Relaxed structures: TiGa

A uniaxial stress strained TiGa along [001]. Positive strain is tensile. The atoms and the rest of the lattice relaxed, so that the only stress is the imposed one.

TiGa (P4/mmm), -2.4% uniaxial strain along [001], relaxed in PBE (Quantum ESPRESSO):
{"group": "P4/mmm", "cell": {"a": 2.839, "c": 3.877}, "sites": [["Ga", "1a", 0, 0, 0], ["Ti", "1d", 0.5, 0.5, 0.5]]}

TiGa (P4/mmm), -2.4% uniaxial strain along [001], relaxed in PBEsol (VASP):
{"group": "P4/mmm", "cell": {"a": 2.801, "c": 3.827}, "sites": [["Ga", "1a", 0, 0, 0], ["Ti", "1d", 0.5, 0.5, 0.5]]}

TiGa (P4/mmm), -2.4% uniaxial strain along [001], relaxed in r2SCAN (GPAW):
{"group": "P4/mmm", "cell": {"a": 2.822, "c": 3.858}, "sites": [["Ga", "1a", 0, 0, 0], ["Ti", "1d", 0.5, 0.5, 0.5]]}

TiGa (P4/mmm), -1.2% uniaxial strain along [001], relaxed in PBE (Quantum ESPRESSO):
{"group": "P4/mmm", "cell": {"a": 2.826, "c": 3.924}, "sites": [["Ga", "1a", 0, 0, 0], ["Ti", "1d", 0.5, 0.5, 0.5]]}

TiGa (P4/mmm), -1.2% uniaxial strain along [001], relaxed in PBEsol (VASP):
{"group": "P4/mmm", "cell": {"a": 2.788, "c": 3.874}, "sites": [["Ga", "1a", 0, 0, 0], ["Ti", "1d", 0.5, 0.5, 0.5]]}

TiGa (P4/mmm), -1.2% uniaxial strain along [001], relaxed in r2SCAN (GPAW):
{"group": "P4/mmm", "cell": {"a": 2.81, "c": 3.905}, "sites": [["Ga", "1a", 0, 0, 0], ["Ti", "1d", 0.5, 0.5, 0.5]]}

TiGa (P4/mmm), +1.2% uniaxial strain along [001], relaxed in PBE (Quantum ESPRESSO):
{"group": "P4/mmm", "cell": {"a": 2.804, "c": 4.02}, "sites": [["Ga", "1a", 0, 0, 0], ["Ti", "1d", 0.5, 0.5, 0.5]]}

TiGa (P4/mmm), +1.2% uniaxial strain along [001], relaxed in PBEsol (VASP):
{"group": "P4/mmm", "cell": {"a": 2.765, "c": 3.969}, "sites": [["Ga", "1a", 0, 0, 0], ["Ti", "1d", 0.5, 0.5, 0.5]]}

TiGa (P4/mmm), +1.2% uniaxial strain along [001], relaxed in r2SCAN (GPAW):
{"group": "P4/mmm", "cell": {"a": 2.789, "c": 4.0}, "sites": [["Ga", "1a", 0, 0, 0], ["Ti", "1d", 0.5, 0.5, 0.5]]}

TiGa (P4/mmm), +2.4% uniaxial strain along [001], relaxed in PBE (Quantum ESPRESSO):
{"group": "P4/mmm", "cell": {"a": 2.794, "c": 4.067}, "sites": [["Ga", "1a", 0, 0, 0], ["Ti", "1d", 0.5, 0.5, 0.5]]}

TiGa (P4/mmm), +2.4% uniaxial strain along [001], relaxed in PBEsol (VASP):
{"group": "P4/mmm", "cell": {"a": 2.755, "c": 4.016}, "sites": [["Ga", "1a", 0, 0, 0], ["Ti", "1d", 0.5, 0.5, 0.5]]}

TiGa (P4/mmm), +2.4% uniaxial strain along [001], relaxed in r2SCAN (GPAW):
{"group": "P4/mmm", "cell": {"a": 2.779, "c": 4.047}, "sites": [["Ga", "1a", 0, 0, 0], ["Ti", "1d", 0.5, 0.5, 0.5]]}

TiGa (P4/mmm), +2.4% uniaxial strain along [001], other dimensions held, relaxed in PBE (Quantum ESPRESSO):
{"group": "P4/mmm", "cell": {"a": 2.815, "c": 4.067}, "sites": [["Ga", "1a", 0, 0, 0], ["Ti", "1d", 0.5, 0.5, 0.5]]}

TiGa (P4/mmm), +2.4% uniaxial strain along [001], other dimensions held, relaxed in PBEsol (VASP):
{"group": "P4/mmm", "cell": {"a": 2.776, "c": 4.016}, "sites": [["Ga", "1a", 0, 0, 0], ["Ti", "1d", 0.5, 0.5, 0.5]]}

TiGa (P4/mmm), +2.4% uniaxial strain along [001], other dimensions held, relaxed in r2SCAN (GPAW):
{"group": "P4/mmm", "cell": {"a": 2.799, "c": 4.047}, "sites": [["Ga", "1a", 0, 0, 0], ["Ti", "1d", 0.5, 0.5, 0.5]]}
